Relaxed structures from a DFT study of Pt on Ga's site in Ga2O3 (C2/m)

They can include metastable forms and reference structures, such as a clean host or a free molecule. Learned potentials proposed many of the starting structures, and made any amorphous part.

A periodic cell (Ga31O48Pt, charge +1), relaxed in r2SCAN:
80
Lattice="7.5168 1.5199 -5.6385 -6.1282 7.5993 -0.0024 4.7396 7.5993 5.6432" pbc="T T T"
O 3.443 6.024 -5.321
Ga 5.307 6 -4.695
Ga 5.404 2.989 -4.603
O 7.437 2.91 -4.163
O 1.324 7.759 -4.181
Ga 2.145 6.119 -3.958
Ga 8.252 4.554 -3.946
Pt 2.78 9.134 -3.798
O 5.018 4.533 -3.471
O 4.555 7.79 -3.466
O 5.022 1.532 -3.424
O 2.587 3.056 -2.249
O 2.555 6.096 -2.164
O 8.713 7.62 -2.19
O 2.549 12.211 -2.156
O 2.297 9.148 -1.921
Ga 5.392 4.626 -1.675
Ga -0.664 6.065 -1.684
Ga 5.297 7.654 -1.696
Ga -0.579 9.167 -1.677
Ga 5.312 10.613 -1.7
O 6.363 6.176 -1.46
O 6.375 12.089 -1.454
O 0.304 4.544 -1.369
O 6.366 9.129 -1.446
O 0.252 10.745 -1.264
Ga 2.24 1.508 -1.191
O 0.237 7.585 -1.233
Ga 2.193 4.553 -1.062
Ga 8.306 6.133 -1.025
Ga 8.31 9.115 -1.025
Ga 2.136 7.566 -0.917
Ga 2.144 10.735 -0.922
O 4.063 4.594 -0.365
O -2.002 5.995 -0.37
O -1.989 9.161 -0.384
O 4.041 7.623 -0.324
O 10.269 9.11 -0.327
O 4.052 10.668 -0.333
O 4.121 13.718 -0.331
O -3.982 7.582 0.028
O 2.02 3.05 0.319
O 8.178 7.621 0.329
O 8.183 10.614 0.35
O 2.002 6.073 0.396
O 2.014 12.222 0.402
O 1.997 9.142 0.487
Ga -2.126 7.589 0.815
Ga -2.261 10.667 0.954
Ga 3.959 12.198 1.049
Ga 4.022 15.256 1.038
Ga 3.895 6.083 1.072
Ga 3.894 9.133 1.089
O 5.805 6.051 1.337
O 5.82 9.133 1.337
O 5.877 12.206 1.346
O -0.337 4.551 1.408
O -0.402 10.583 1.445
O -0.368 7.572 1.468
Ga 6.799 7.59 1.576
Ga 6.826 10.653 1.623
Ga 0.682 6.058 1.701
Ga 0.654 9.095 1.733
Ga 0.631 12.115 1.661
O 3.516 4.522 2.189
O 3.583 7.591 2.235
O -2.956 8.93 2.172
O 3.596 10.686 2.206
O 3.702 13.746 2.182
O 1.241 15.159 3.304
O 1.185 12.089 3.414
O 1.189 9.093 3.471
Ga 4.086 7.57 4.003
Ga 4.065 10.617 3.968
Ga -2.115 12.119 3.956
O 5.067 9.105 4.23
O -1.083 13.617 4.228
Ga 0.822 13.64 4.474
Ga 0.785 10.587 4.606
O 2.754 10.565 5.293

A periodic cell (Ga31O48Pt, charge +3), relaxed in r2SCAN:
80
Lattice="7.5168 1.5199 -5.6385 -6.1282 7.5993 -0.0024 4.7396 7.5993 5.6432" pbc="T T T"
O 3.452 6.048 -5.325
Ga 5.323 6 -4.705
Ga 5.285 3 -4.631
O 7.486 2.865 -4.182
O 1.362 7.81 -4.188
Ga 2.174 6.109 -3.954
Ga 8.271 4.582 -3.943
Pt 2.751 9.138 -3.802
O 5.024 4.53 -3.479
O 4.557 7.801 -3.471
O 5.002 1.538 -3.434
O 2.599 3.073 -2.249
O 2.577 6.117 -2.166
O 8.716 7.618 -2.177
O 2.558 12.202 -2.159
O 2.536 9.151 -1.951
Ga 5.416 4.602 -1.684
Ga -0.633 6.089 -1.673
Ga 5.31 7.639 -1.69
Ga -0.643 9.161 -1.674
Ga 5.314 10.625 -1.695
O 6.367 6.159 -1.454
O 6.359 9.131 -1.471
O 6.372 12.107 -1.478
O 0.314 4.557 -1.365
O 0.317 10.694 -1.369
O 0.314 7.632 -1.321
Ga 2.238 1.561 -1.166
Ga 2.21 4.568 -1.064
Ga 8.295 6.133 -1.025
Ga 8.28 9.122 -1.048
Ga 2.176 7.543 -0.881
Ga 2.174 10.766 -0.891
O 4.091 4.577 -0.368
O -1.992 6.044 -0.36
O -2.004 9.139 -0.365
O 4.065 7.621 -0.307
O 10.241 9.12 -0.317
O 4.066 10.68 -0.32
O 4.105 13.733 -0.316
O -4.024 7.59 0.095
O 2.029 3.047 0.321
O 8.139 7.631 0.342
O 8.144 10.629 0.332
O 2.025 6.06 0.397
O 2.013 9.15 0.422
O 2.013 12.232 0.404
Ga -2.069 7.593 0.872
Ga -2.25 10.687 0.967
Ga 3.906 15.254 1.02
Ga 3.916 6.084 1.082
Ga 3.915 9.142 1.09
Ga 3.959 12.214 1.064
O 5.874 12.232 1.348
O -0.328 4.555 1.408
O 5.808 6.065 1.387
O -0.302 7.58 1.429
O 5.821 9.142 1.372
O -0.377 10.587 1.389
Ga 6.79 7.602 1.621
Ga 6.807 10.672 1.63
Ga 0.711 6.053 1.712
Ga 0.692 9.116 1.716
Ga 0.633 12.124 1.664
O 3.525 4.536 2.199
O 3.574 7.605 2.238
O -2.958 8.927 2.163
O 3.594 10.687 2.209
O 3.686 13.767 2.198
O 1.193 12.094 3.412
O 1.213 15.181 3.378
O 1.197 9.1 3.457
Ga 4.052 7.585 4.007
Ga 4.059 10.637 3.973
Ga -2.126 12.138 3.974
O 5.057 9.112 4.295
O -1.088 13.644 4.297
Ga 0.839 13.615 4.484
Ga 0.772 10.594 4.584
O 2.743 10.57 5.293

A periodic cell (Ga31O48Pt, charge +3, atomic moments summing to 1.8 μB), relaxed in r2SCAN:
80
Lattice="7.5168 1.5199 -5.6385 -6.1282 7.5993 -0.0024 4.7396 7.5993 5.6432" pbc="T T T"
O 3.467 6.038 -5.327
Ga 5.34 5.98 -4.728
Ga 5.278 2.998 -4.635
O 7.551 2.855 -4.166
O 1.436 7.82 -4.173
Ga 2.202 6.097 -3.95
Ga 8.297 4.59 -3.931
Pt 2.814 9.137 -3.769
O 5.025 4.527 -3.484
O 4.538 7.823 -3.467
O 5.019 1.537 -3.438
O 2.595 3.062 -2.252
O 2.578 6.11 -2.159
O 8.71 7.622 -2.179
O 2.558 12.205 -2.146
O 2.511 9.153 -1.933
Ga 5.413 4.613 -1.689
Ga -0.629 6.083 -1.678
Ga 5.296 7.65 -1.687
Ga -0.632 9.164 -1.678
Ga 5.303 10.623 -1.694
O 6.359 6.172 -1.461
O 6.352 9.134 -1.471
O 6.362 12.104 -1.477
O 0.315 4.552 -1.366
O 0.31 10.706 -1.37
O 0.311 7.627 -1.329
Ga 2.237 1.538 -1.176
Ga 2.208 4.559 -1.066
Ga 8.269 9.124 -1.051
Ga 8.288 6.136 -1.026
Ga 2.167 7.546 -0.871
Ga 2.161 10.761 -0.874
O 4.088 4.585 -0.375
O -1.985 6.028 -0.366
O -1.998 9.148 -0.375
O 4.055 7.622 -0.302
O 10.243 9.117 -0.314
O 4.06 10.686 -0.317
O 4.102 13.736 -0.319
O -4.006 7.59 0.098
O 2.035 3.054 0.32
O 8.132 7.632 0.336
O 8.14 10.626 0.334
O 2.016 6.064 0.402
O 2.007 9.15 0.441
O 2.004 12.235 0.409
Ga -2.072 7.592 0.838
Ga -2.242 10.699 0.945
Ga 3.891 15.252 1.015
Ga 3.906 6.089 1.086
Ga 3.904 9.142 1.095
Ga 3.963 12.215 1.06
O 5.88 12.235 1.347
O -0.324 4.547 1.411
O 5.798 6.066 1.38
O -0.314 7.581 1.428
O 5.811 9.141 1.368
O -0.382 10.591 1.395
Ga 6.779 7.603 1.615
Ga 6.797 10.666 1.63
Ga 0.699 6.057 1.712
Ga 0.68 9.116 1.719
Ga 0.624 12.129 1.665
O 3.516 4.534 2.195
O 3.57 7.605 2.247
O -2.968 8.922 2.163
O 3.593 10.692 2.209
O 3.697 13.767 2.193
O 1.185 12.099 3.413
O 1.221 15.176 3.356
O 1.188 9.102 3.461
Ga 4.059 7.584 4.013
Ga 4.066 10.631 3.968
Ga -2.131 12.137 3.969
O 5.056 9.11 4.312
O -1.094 13.638 4.311
Ga 0.834 13.63 4.478
Ga 0.762 10.597 4.582
O 2.747 10.556 5.284

A periodic cell (Ga31O48Pt, charge -1), relaxed in r2SCAN:
80
Lattice="7.5168 1.5199 -5.6385 -6.1282 7.5993 -0.0024 4.7396 7.5993 5.6432" pbc="T T T"
O 3.42 6.084 -5.331
Ga 5.262 3.059 -4.562
Ga 5.342 6.024 -4.633
O 7.01 3.154 -4.172
O 1.22 7.772 -4.198
Ga 8.2 4.442 -3.962
Ga 2.148 6.214 -3.957
Pt 2.776 9.154 -3.772
O 5.107 7.543 -3.491
O 4.891 1.519 -3.4
O 4.774 4.613 -3.426
O 2.569 3.045 -2.211
O 2.541 6.108 -2.156
O 8.697 7.602 -2.203
O 2.591 12.177 -2.171
O 2.227 9.163 -1.915
Ga 5.367 4.602 -1.701
Ga -0.658 6.064 -1.703
Ga 5.414 7.586 -1.685
Ga -0.563 9.159 -1.699
Ga 5.346 10.588 -1.684
O 0.319 4.544 -1.381
O 6.42 6.081 -1.371
O 6.403 9.114 -1.387
O 6.376 12.091 -1.429
O 0.254 7.574 -1.257
O 0.23 10.745 -1.227
Ga 2.261 1.487 -1.131
Ga 2.2 4.556 -1.037
Ga 8.343 6.101 -1.038
Ga 8.327 9.105 -1.027
Ga 2.164 7.581 -0.942
Ga 2.15 10.73 -0.941
O -1.988 5.992 -0.421
O -1.961 9.145 -0.371
O 4.062 4.585 -0.349
O 4.088 7.623 -0.35
O 10.213 9.107 -0.348
O 4.079 10.658 -0.323
O 4.117 13.704 -0.341
O -3.943 7.565 0.063
O 2.035 3.01 0.346
O 8.177 7.601 0.324
O 2.027 6.087 0.402
O 8.147 10.633 0.359
O 2.035 12.191 0.408
O 2.039 9.146 0.509
Ga -2.122 7.517 0.887
Ga -2.25 10.615 0.977
Ga 3.904 6.08 1.075
Ga 3.921 9.135 1.092
Ga 3.973 12.199 1.058
Ga 4.043 15.285 1.064
O 5.811 6.075 1.343
O -0.266 4.508 1.357
O -0.299 7.592 1.423
O 5.837 9.151 1.362
O 5.887 12.248 1.371
O -0.383 10.589 1.461
Ga 6.824 7.609 1.588
Ga 0.629 12.132 1.64
Ga 0.666 6.034 1.684
Ga 0.684 9.105 1.731
Ga 6.815 10.693 1.667
O 3.552 4.516 2.194
O 3.611 7.597 2.246
O -2.839 8.894 2.199
O 3.632 10.685 2.228
O 3.653 13.737 2.174
O 1.212 15.164 3.319
O 1.145 12.115 3.396
O 1.175 9.107 3.482
Ga 4.077 7.585 4.041
Ga 4.05 10.624 4.016
Ga -2.102 12.124 3.965
O -1.09 13.632 4.234
O 5.063 9.114 4.269
Ga 0.835 13.649 4.512
Ga 0.779 10.631 4.608
O 2.668 10.653 5.256

A periodic cell (Ga31O48Pt, charge -1, atomic moments summing to 1.8 μB), relaxed in r2SCAN:
80
Lattice="7.5168 1.5199 -5.6385 -6.1282 7.5993 -0.0024 4.7396 7.5993 5.6432" pbc="T T T"
O 3.422 6.076 -5.303
Ga 5.322 3.029 -4.585
Ga 5.308 6.062 -4.62
O 7.164 3.065 -4.296
O 1.041 7.577 -4.294
Ga 8.216 4.493 -3.981
Ga 2.099 6.154 -3.964
Pt 2.559 9.123 -3.837
O 4.944 7.613 -3.468
O 4.915 1.524 -3.432
O 4.898 4.575 -3.444
O 2.584 3.057 -2.224
O 2.555 6.095 -2.171
O 8.691 7.606 -2.214
O 2.558 12.159 -2.195
O 2.333 9.127 -1.893
Ga 5.386 4.593 -1.68
Ga -0.697 6.057 -1.704
Ga 5.383 7.608 -1.674
Ga -0.618 9.136 -1.703
Ga 5.39 10.632 -1.672
O 0.308 4.551 -1.374
O 6.407 6.102 -1.396
O 6.401 9.117 -1.387
O 6.406 12.14 -1.382
O 0.252 7.566 -1.317
O 0.254 10.705 -1.324
Ga 2.262 1.506 -1.142
Ga 8.331 6.089 -1.067
Ga 2.203 4.555 -1.042
Ga 8.326 9.116 -1.043
Ga 2.15 7.562 -0.932
Ga 2.153 10.698 -0.948
O -2.001 6.02 -0.383
O 10.207 9.117 -0.364
O -1.976 9.159 -0.392
O 4.079 13.666 -0.371
O 4.077 4.586 -0.347
O 4.086 7.602 -0.323
O 4.088 10.655 -0.332
O -3.977 7.596 0.051
O 2.043 3.04 0.339
O 8.168 7.6 0.312
O 2.023 6.076 0.392
O 8.161 10.634 0.357
O 2.026 12.179 0.37
O 2.026 9.125 0.511
Ga -2.176 7.595 0.931
Ga -2.217 10.64 1.014
Ga 3.955 12.174 1.045
Ga 3.94 15.217 1.047
Ga 3.919 6.085 1.078
Ga 3.906 9.126 1.09
O 5.829 6.073 1.344
O -0.302 4.528 1.383
O -0.313 7.586 1.393
O 5.828 9.142 1.351
O -0.324 10.641 1.402
O 5.856 12.193 1.385
Ga 6.816 7.61 1.588
Ga 0.665 6.051 1.672
Ga 0.652 9.116 1.72
Ga 6.825 10.664 1.653
Ga 0.683 12.155 1.66
O 3.557 4.549 2.204
O 3.604 7.593 2.248
O -2.568 9.094 2.172
O 3.592 10.669 2.222
O 3.541 13.672 2.185
O 1.245 15.184 3.304
O 1.179 12.13 3.421
O 1.153 9.121 3.471
Ga 4.079 7.593 4.037
Ga 4.049 10.629 3.997
Ga -2.098 12.148 3.977
O 5.073 9.124 4.223
O -1.071 13.65 4.218
Ga 0.844 13.676 4.511
Ga 0.797 10.637 4.622
O 2.694 10.636 5.274

A periodic cell (Ga31O48Pt, atomic moments summing to 0.9 μB), relaxed in r2SCAN:
80
Lattice="7.5168 1.5199 -5.6385 -6.1282 7.5993 -0.0024 4.7396 7.5993 5.6432" pbc="T T T"
O 3.421 6.055 -5.317
Ga 5.374 3.03 -4.58
Ga 5.303 6.051 -4.625
O 7.238 3.053 -4.2
O 1.231 7.73 -4.203
Ga 2.121 6.144 -3.963
Ga 8.221 4.549 -3.949
Pt 2.704 9.154 -3.803
O 4.868 7.619 -3.48
O 4.975 1.535 -3.408
O 4.927 4.567 -3.441
O 2.58 3.049 -2.226
O 2.543 6.099 -2.168
O 8.715 7.616 -2.188
O 2.571 12.194 -2.162
O 2.224 9.152 -1.926
Ga 5.385 4.613 -1.672
Ga -0.672 6.059 -1.687
Ga 5.384 7.613 -1.688
Ga -0.573 9.156 -1.675
Ga 5.34 10.598 -1.693
O 0.308 4.543 -1.367
O 6.41 6.12 -1.395
O 6.4 9.122 -1.408
O 6.383 12.09 -1.434
Ga 2.248 1.499 -1.153
O 0.241 7.57 -1.236
O 0.24 10.74 -1.236
Ga 2.194 4.553 -1.05
Ga 8.336 6.117 -1.023
Ga 8.334 9.119 -1.015
Ga 2.149 7.567 -0.929
Ga 2.147 10.729 -0.93
O 4.06 4.59 -0.352
O -2.005 6.006 -0.392
O -1.98 9.149 -0.367
O 4.069 7.623 -0.349
O 10.249 9.116 -0.333
O 4.065 10.654 -0.335
O 4.12 13.703 -0.333
O -3.979 7.575 0.057
O 2.026 3.038 0.34
O 8.188 7.613 0.337
O 2.019 6.08 0.4
O 8.18 10.626 0.363
O 2.026 12.2 0.409
O 2.022 9.139 0.495
Ga -2.128 7.557 0.872
Ga -2.256 10.64 0.976
Ga 3.904 6.08 1.073
Ga 3.913 9.131 1.084
Ga 3.96 12.189 1.057
Ga 4.026 15.263 1.059
O 5.812 6.062 1.344
O 5.833 9.134 1.349
O -0.312 4.561 1.4
O 5.873 12.203 1.36
O -0.329 7.593 1.456
O -0.39 10.59 1.458
Ga 6.818 7.596 1.589
Ga 6.83 10.659 1.645
Ga 0.685 6.066 1.7
Ga 0.677 9.109 1.738
Ga 0.634 12.124 1.659
O 3.535 4.521 2.196
O 3.599 7.592 2.235
O -2.888 8.913 2.19
O 3.61 10.676 2.218
O 3.663 13.729 2.184
O 1.231 15.165 3.318
O 1.171 12.104 3.412
O 1.196 9.107 3.481
Ga 4.082 7.578 4.018
Ga 4.052 10.62 3.995
Ga -2.103 12.12 3.965
O 5.066 9.111 4.244
O -1.084 13.626 4.228
Ga 0.83 13.646 4.5
Ga 0.794 10.611 4.62
O 2.716 10.621 5.293

A periodic cell (Ga31O48Pt, charge +2, atomic moments summing to 0.9 μB), relaxed in r2SCAN:
80
Lattice="7.5168 1.5199 -5.6385 -6.1282 7.5993 -0.0024 4.7396 7.5993 5.6432" pbc="T T T"
O 3.45 6.033 -5.324
Ga 5.321 5.987 -4.715
Ga 5.349 2.989 -4.618
O 7.461 2.882 -4.175
O 1.346 7.779 -4.183
Ga 2.161 6.11 -3.958
Ga 8.259 4.561 -3.945
Pt 2.759 9.133 -3.795
O 5.024 4.527 -3.479
O 4.539 7.804 -3.462
O 5.008 1.532 -3.431
O 2.59 3.056 -2.25
O 2.56 6.102 -2.166
O 8.713 7.614 -2.184
O 2.543 12.201 -2.156
O 2.438 9.148 -1.938
Ga 5.405 4.61 -1.682
Ga -0.647 6.077 -1.675
Ga 5.3 7.645 -1.692
Ga -0.636 9.16 -1.674
Ga 5.312 10.614 -1.697
O 6.362 6.165 -1.461
O 6.362 9.126 -1.459
O 6.371 12.094 -1.468
O 0.305 4.548 -1.366
O 0.277 7.614 -1.286
O 0.281 10.706 -1.327
Ga 2.225 1.527 -1.176
Ga 2.199 4.553 -1.068
Ga 8.299 6.131 -1.023
Ga 8.295 9.114 -1.036
Ga 2.151 7.545 -0.896
Ga 2.15 10.752 -0.894
O 4.076 4.58 -0.37
O -1.999 6.02 -0.363
O -2.008 9.142 -0.368
O 4.045 7.62 -0.319
O 10.255 9.11 -0.323
O 4.052 10.67 -0.33
O 4.112 13.721 -0.323
O -4.017 7.581 0.07
O 2.02 3.045 0.319
O 8.16 7.621 0.337
O 8.166 10.618 0.34
O 2.009 6.061 0.395
O 2 9.143 0.448
O 2.008 12.226 0.406
Ga -2.104 7.584 0.852
Ga -2.26 10.676 0.958
Ga 3.966 15.253 1.03
Ga 3.902 6.081 1.077
Ga 3.903 9.134 1.088
Ga 3.959 12.204 1.056
O 5.877 12.214 1.344
O -0.333 4.549 1.406
O 5.804 6.059 1.356
O -0.338 7.571 1.446
O 5.819 9.133 1.35
O -0.393 10.582 1.414
Ga 6.796 7.594 1.603
Ga 6.817 10.656 1.624
Ga 0.694 6.052 1.707
Ga 0.67 9.102 1.719
Ga 0.624 12.119 1.665
O 3.516 4.525 2.192
O 3.571 7.595 2.232
O -2.965 8.928 2.17
O 3.591 10.685 2.202
O 3.7 13.754 2.191
O 1.227 15.167 3.345
O 1.186 12.09 3.414
O 1.188 9.092 3.46
Ga 4.068 7.572 4
Ga 4.063 10.622 3.963
Ga -2.122 12.126 3.963
O 5.057 9.105 4.255
O -1.089 13.625 4.255
Ga 0.822 13.626 4.479
Ga 0.776 10.586 4.592
O 2.749 10.562 5.287

A periodic cell (Ga31O48Pt, charge +1), relaxed in r2SCAN:
80
Lattice="7.5168 1.5199 -5.6385 -6.1282 7.5993 -0.0024 4.7396 7.5993 5.6432" pbc="T T T"
O 3.423 6.083 -5.296
Ga 5.304 3.027 -4.597
Ga 5.314 6.017 -4.6
O 7.213 3.038 -4.265
O 1.081 7.595 -4.259
Ga 8.222 4.553 -3.977
Ga 2.09 6.08 -3.984
Ga 2.052 9.116 -3.944
O 4.94 1.51 -3.437
O 4.937 4.542 -3.43
O 4.961 7.568 -3.442
O 2.578 3.051 -2.212
O 2.565 6.089 -2.208
O 8.711 7.591 -2.191
O 2.577 9.114 -2.195
O 2.577 12.151 -2.208
Ga 5.429 4.551 -1.662
Ga -0.674 6.073 -1.689
Ga -0.681 9.115 -1.686
Ga 5.44 7.596 -1.641
Ga 5.442 10.632 -1.64
O 0.297 4.552 -1.371
O 6.427 6.071 -1.387
O 6.433 9.113 -1.388
O 0.298 10.632 -1.376
O 6.423 12.161 -1.39
O 0.287 7.596 -1.339
Ga 2.169 1.551 -1.087
Ga 2.21 4.57 -1.05
Ga 8.337 6.072 -1.04
Ga 2.209 7.598 -1.034
Ga 8.339 9.115 -1.041
Ga 2.21 10.638 -1.042
O 4.096 4.566 -0.353
O -2.04 6.053 -0.36
O 4.098 7.6 -0.352
O -2.04 9.143 -0.361
O 4.098 10.634 -0.353
O 10.217 9.116 -0.344
O 4.09 13.674 -0.345
O 2.039 3.033 0.347
O 2.035 12.154 0.345
O 2.04 6.078 0.35
O -4.122 7.597 0.357
O 8.159 7.596 0.355
O 2.039 9.119 0.352
O 8.16 10.638 0.351
Ga 3.931 6.093 1.047
Pt -2.201 7.602 0.952
Ga 3.931 9.124 1.049
Ga -2.202 10.697 1.038
Ga 3.921 12.156 1.043
Ga 3.915 15.192 1.036
O -0.298 4.552 1.373
O 5.836 6.085 1.387
O -0.246 7.596 1.438
O 5.837 9.121 1.385
O -0.298 10.645 1.372
O 5.828 12.163 1.377
Ga 0.735 6.043 1.678
Ga 6.838 7.605 1.672
Ga 0.732 9.151 1.676
Ga 6.828 10.646 1.658
Ga 0.707 12.164 1.654
O 3.55 4.575 2.209
O 3.556 7.605 2.2
O -2.556 9.146 2.2
O 3.557 10.641 2.201
O 3.548 13.677 2.204
O 1.193 9.118 3.445
O 1.187 12.147 3.43
O 1.172 15.199 3.455
Ga 4.015 7.6 3.973
Ga 4.028 10.639 3.972
Ga -2.106 12.156 3.979
O 5.019 9.116 4.271
O -1.113 13.68 4.27
Ga 0.812 10.629 4.595
Ga 0.779 13.648 4.554
O 2.702 10.635 5.288

A periodic cell (Ga31O48Pt, charge +3), relaxed in r2SCAN:
80
Lattice="7.5168 1.5199 -5.6385 -6.1282 7.5993 -0.0024 4.7396 7.5993 5.6432" pbc="T T T"
O 3.423 6.105 -5.296
Ga 5.293 3.035 -4.604
Ga 5.299 6.024 -4.61
O 7.201 3.045 -4.276
O 1.07 7.601 -4.254
Ga 8.203 4.562 -3.988
Ga 2.086 6.086 -3.987
Ga 2.033 9.125 -3.946
O 4.931 1.518 -3.437
O 4.93 4.555 -3.431
O 4.957 7.603 -3.431
O 2.581 3.06 -2.215
O 2.567 6.1 -2.211
O 8.698 7.599 -2.195
O 2.565 9.125 -2.2
O 2.566 12.158 -2.217
Ga 5.414 4.558 -1.661
Ga -0.671 6.083 -1.689
Ga -0.69 9.12 -1.689
Ga 5.438 7.602 -1.615
Ga 5.435 10.647 -1.615
O 0.295 4.562 -1.361
O 6.42 6.076 -1.372
O 6.443 9.124 -1.422
O 0.289 10.639 -1.368
O 6.419 12.173 -1.388
O 0.282 7.608 -1.31
Ga 2.159 1.568 -1.089
Ga 2.206 4.579 -1.053
Ga 8.335 6.078 -1.034
Ga 2.21 7.603 -1.035
Ga 8.351 9.125 -1.038
Ga 2.204 10.649 -1.038
O 4.085 4.574 -0.351
O 4.088 10.639 -0.351
O -2.037 6.083 -0.344
O 4.091 7.612 -0.348
O -2.045 9.134 -0.343
O 10.211 9.124 -0.345
O 4.08 13.68 -0.342
O 8.151 7.606 0.35
O 2.031 9.125 0.348
O 8.154 10.649 0.34
O 2.027 12.158 0.343
O 2.035 3.033 0.352
O 2.033 6.091 0.351
O -4.099 7.605 0.375
Ga 3.918 6.102 1.047
Pt -2.192 7.605 0.961
Ga 3.92 9.133 1.046
Ga -2.22 10.714 1.034
Ga 3.911 12.166 1.041
Ga 3.905 15.2 1.032
O 5.838 9.134 1.345
O -0.318 4.566 1.368
O 5.826 6.098 1.383
O -0.277 7.606 1.418
O -0.317 10.655 1.359
O 5.822 12.171 1.362
Ga 0.699 12.175 1.647
Ga 0.74 6.036 1.675
Ga 6.836 7.616 1.671
Ga 0.734 9.179 1.667
Ga 6.832 10.659 1.655
O 3.538 4.583 2.214
O 3.553 7.617 2.2
O -2.558 9.124 2.202
O 3.554 10.648 2.205
O 3.542 13.685 2.208
O 1.181 9.125 3.433
O 1.185 12.16 3.424
O 1.155 15.211 3.46
Ga 4.011 7.611 3.976
Ga 4.024 10.65 3.982
Ga -2.116 12.171 3.988
O 5.016 9.126 4.274
O -1.118 13.691 4.285
Ga 0.81 10.639 4.594
Ga 0.77 13.656 4.552
O 2.69 10.646 5.286

A periodic cell (Ga31O48Pt, charge -1), relaxed in r2SCAN:
80
Lattice="7.5168 1.5199 -5.6385 -6.1282 7.5993 -0.0024 4.7396 7.5993 5.6432" pbc="T T T"
Ga 5.34 2.971 -4.632
Ga 5.269 5.994 -4.573
O 7.255 3.03 -4.251
O 1.187 7.611 -4.257
Ga 8.201 4.57 -3.938
Ga 2.301 6.154 -3.89
Ga 2.159 9.135 -3.947
O 5.003 1.478 -3.459
O 4.922 4.4 -3.45
O 4.353 6.944 -3.2
O 2.388 3.111 -2.233
O 8.757 7.576 -2.153
O 2.585 9.138 -2.162
O 2.622 12.186 -2.187
O 2.192 6.088 -2.074
Ga 5.301 7.542 -1.76
Ga 5.411 4.587 -1.686
Ga -0.682 9.215 -1.688
Ga 5.439 10.599 -1.693
Ga -0.637 6.114 -1.62
O 6.43 6.097 -1.376
O 6.374 9.031 -1.435
O 0.362 10.71 -1.395
O 6.445 12.118 -1.425
O 0.212 4.544 -1.218
O 0.228 7.691 -1.228
Ga 2.232 1.564 -1.078
Ga 2.14 4.559 -0.983
Ga 8.334 6.081 -1.008
Ga 2.163 7.635 -0.969
Ga 8.312 9.088 -1.042
Ga 2.244 10.676 -1.024
O -2.086 9.567 -0.599
O 4.07 4.677 -0.381
O 10.247 9.088 -0.358
O -2.025 5.993 -0.305
O 4.062 7.619 -0.331
O 4.138 10.653 -0.348
O 4.137 13.682 -0.333
O -4.073 7.615 0.329
O 8.153 10.577 0.323
O 8.154 13.612 0.252
O 1.997 3.099 0.39
O 2.02 6.094 0.441
O 8.2 7.586 0.373
O 2.056 9.166 0.386
O 2.091 12.182 0.376
Ga 3.934 6.106 1.044
Pt -2.162 7.563 1.039
Ga 3.96 9.129 1.042
Ga -2.19 10.687 0.985
Ga 4.013 12.191 1.071
Ga 4.01 15.175 1.05
O -0.269 10.662 1.341
O 5.919 12.257 1.34
O 5.856 6.1 1.379
O 5.864 9.127 1.354
O -0.363 4.565 1.503
O -0.216 7.592 1.533
Ga 6.815 10.69 1.622
Ga 0.724 12.179 1.647
Ga 0.716 6.044 1.736
Ga 6.862 7.616 1.666
Ga 0.717 9.15 1.678
O 3.614 4.576 2.2
O 3.598 7.621 2.215
O -2.547 9.198 2.178
O 3.647 10.658 2.207
O 3.633 13.692 2.247
O 1.205 9.104 3.446
O 1.227 12.144 3.407
O 1.212 15.201 3.442
Ga 4.064 7.578 3.982
Ga 4.052 10.618 3.994
Ga -2.062 12.131 3.98
O -1.062 13.659 4.247
O 5.05 9.097 4.289
Ga 0.826 10.617 4.579
Ga 0.843 13.657 4.574
O 2.709 10.578 5.295

A periodic cell (Ga31O48Pt, atomic moments summing to 0.9 μB), relaxed in r2SCAN:
80
Lattice="7.5168 1.5199 -5.6385 -6.1282 7.5993 -0.0024 4.7396 7.5993 5.6432" pbc="T T T"
O 3.411 6.052 -5.303
Ga 5.318 3.015 -4.602
Ga 5.3 6.014 -4.563
O 7.23 3.037 -4.252
O 1.103 7.605 -4.244
Ga 8.228 4.556 -3.956
Ga 2.119 6.093 -3.959
Ga 2.094 9.121 -3.94
O 4.958 1.506 -3.446
O 4.933 4.494 -3.421
O 4.788 7.366 -3.326
O 2.512 3.082 -2.223
O 2.51 6.089 -2.172
O 8.73 7.585 -2.172
O 2.585 9.122 -2.178
O 2.607 12.162 -2.193
Ga 5.432 4.555 -1.656
Ga -0.687 6.094 -1.654
Ga -0.674 9.158 -1.688
Ga 5.435 10.621 -1.659
Ga 5.419 7.556 -1.635
O 6.417 9.089 -1.393
O 0.341 10.659 -1.387
O 6.428 12.145 -1.387
O 0.277 4.567 -1.338
O 6.449 6.056 -1.336
O 0.277 7.625 -1.318
Ga 2.21 1.563 -1.075
Ga 2.192 4.574 -1.03
Ga 8.349 6.072 -1.023
Ga 2.204 7.608 -1.015
Ga 8.331 9.109 -1.039
Ga 2.231 10.65 -1.03
O -2.05 9.349 -0.476
O 4.095 4.609 -0.354
O -2.04 6.007 -0.341
O 4.092 7.604 -0.318
O 10.228 9.113 -0.347
O 4.114 10.639 -0.339
O 4.109 13.679 -0.335
O -4.125 7.611 0.342
O 8.157 10.622 0.348
O 2.018 3.07 0.356
O 2.033 6.087 0.377
O 8.172 7.596 0.365
O 2.047 9.133 0.369
O 2.06 12.16 0.37
Pt -2.196 7.589 0.987
Ga -2.195 10.691 1.009
Ga 3.936 15.194 1.043
Ga 3.932 6.096 1.057
Ga 3.937 9.124 1.061
Ga 3.94 12.168 1.064
O -0.308 4.551 1.424
O 5.843 6.09 1.405
O 5.845 9.118 1.38
O -0.284 10.655 1.367
O 5.84 12.184 1.371
O -0.227 7.595 1.481
Ga 6.82 10.656 1.648
Ga 0.73 6.045 1.702
Ga 6.851 7.606 1.679
Ga 0.726 9.151 1.682
Ga 0.715 12.169 1.664
O 3.573 4.575 2.208
O 3.568 7.608 2.219
O -2.566 9.195 2.203
O 3.585 10.645 2.216
O 3.568 13.689 2.222
O 1.192 12.149 3.438
O 1.196 9.118 3.453
O 1.189 15.198 3.457
Ga 4.042 7.595 3.986
Ga 4.045 10.638 3.993
Ga -2.091 12.146 3.98
O 5.039 9.115 4.277
O -1.095 13.67 4.278
Ga 0.816 10.628 4.603
Ga 0.803 13.656 4.584
O 2.709 10.619 5.302
